Relaxed structures: GeO2

One point defect at a time was put into GeO2: O vacancy; Ge vacancy; H interstitial. The perfect cell has 24 atoms. Its lattice was held, and the atoms relaxed.

A neutral H interstitial in GeO2 (P42/mnm), 24-atom cell, relaxed in PBEsol (VASP):
25
Lattice="-4.426 4.426 0 -4.426 -4.426 0 4.426 0 5.7738" pbc="T T T"
Ge -4.427 -4.353 0
O -3.125 -2.961 0.029
Ge -4.427 0.073 0
O -5.726 3.115 0.011
Ge -2.22 -2.117 1.449
O -3.509 -0.703 1.45
O -0.896 0.889 1.444
Ge -2.223 2.26 1.376
O -5.339 0.913 1.461
O -3.48 3.674 1.456
O -3.221 -2.886 2.887
O -1.316 -1.322 2.887
Ge 0.006 0.006 2.887
Ge -4.354 0.227 2.887
O -3.056 1.524 2.887
H -0.298 2.412 2.887
O -1.114 3.032 2.887
O -0.913 -3.513 4.313
Ge -2.22 -2.117 4.324
O 0.946 -0.752 4.318
O -3.509 -0.703 4.324
O -0.896 0.889 4.329
Ge -2.223 2.26 4.398
O 1.301 1.465 5.744
O -1.3 -1.311 5.763
